Orthorhombic GdNi8As2P3 from first principles

The starting structure is that of EuCo8P5 (Pmmn), with Eu replaced by Gd, Co replaced by Ni, and the P on one of its sites replaced by As.

VASP relaxed the atoms and the lattice in PBE+U, with PBE PAW potentials (P, Ni_pv, As, Gd), a 520 eV cutoff, Gaussian smearing of 0.1 eV, U = 6 eV on Gd f and 7×3×3 k-points along the computed cell's own vectors. The spins are collinear and spin–orbit coupling is left out, so no moment has an orbital part. An atom's moment is the part within a sphere round it, so the atoms' moments needn't add up to the cell's. In a test, a search of spin orders like the one below ended with antiparallel spins for three in four known antiferromagnets, and with parallel ones for seven in eight ferromagnets.

Computing times, on virtual CPUs of a shared Intel Xeon server
Method | k-points | Work | Runs | Total CPU time
PBE+U (VASP) | 7×3×3 | 1 cell of 28 atoms, relaxed | 6 | 28 h
A total includes any relaxation, mostly from another method's geometry, and further runs for band edges, spin states, other properties or references, whose cells and meshes can differ.

The PBE+U formation energy is against the pure elements, each relaxed by the same method, and has no fitted corrections. In a test on known compounds, such values lay typically 0.05 eV per atom from measured enthalpies, and over 0.18 in one case of ten. It doesn't show whether the crystal is stable against other compounds.

Net spin moment of the 28-atom cell: PBE+U gives 14.23 μB
Formation energy: PBE+U gives −0.544 eV/atom
Volume: PBE+U gives 13.28 Å³ per atom

In PBE+U the state given has parallel spins, and no gap or one of under 0.1 eV. Its spins started with sizes of 1.5 μB on Ni and 7 μB on Gd. The crystal was first relaxed from a start with the spin of Gd opposed to those of the 3d metals, and two other patterns of signs were then tried at that geometry. The first state is the one given. The nearest other had antiparallel spins that cancel, and lay within 1 meV per atom of Gd of it, above or below. So small a difference leaves the true order open. The relaxation kept the symmetry of the atoms and their starting spins. Any distortions of under 0.02 Å were then averaged out.

The crystal is orthorhombic (Pmmn). Its 28-atom cell in extended XYZ format, in Å:
28
Lattice="3.6193 0 0 0 10.5883 0 0 0 9.7048" pbc="T T T"
P 0 7.204 6.343
P 0 0 6.021
P 1.81 1.91 3.362
P 1.81 8.678 3.362
P 0 3.384 6.343
P 1.81 5.294 3.684
Ni 0 1.784 4.694
Ni 0 5.294 5.17
Ni 1.81 2.648 1.374
Ni 1.81 3.511 5.01
Ni 1.81 5.294 1.502
Ni 1.81 1.514 6.704
Ni 1.81 0 4.535
Ni 0 6.808 3.001
Ni 0 0 8.203
Ni 0 3.78 3.001
Ni 1.81 7.078 5.01
Ni 1.81 9.074 6.704
Ni 0 2.647 8.331
Ni 1.81 7.941 1.374
Ni 0 8.805 4.694
Ni 0 7.942 8.331
As 0 3.948 0.536
As 1.81 1.346 9.169
As 0 6.64 0.536
As 1.81 9.242 9.169
Gd 1.81 5.294 7.843
Gd 0 0 1.861

Spin moments in μB, in the same order of atoms:
PBE+U: −0.01 0.00 −0.01 −0.01 −0.01 0.00 0.00 0.01 −0.02 0.00 −0.03 0.00 0.01 0.00 −0.03 0.00 0.00 0.00 −0.02 −0.02 0.00 −0.02 −0.01 −0.01 −0.01 −0.01 6.92 6.92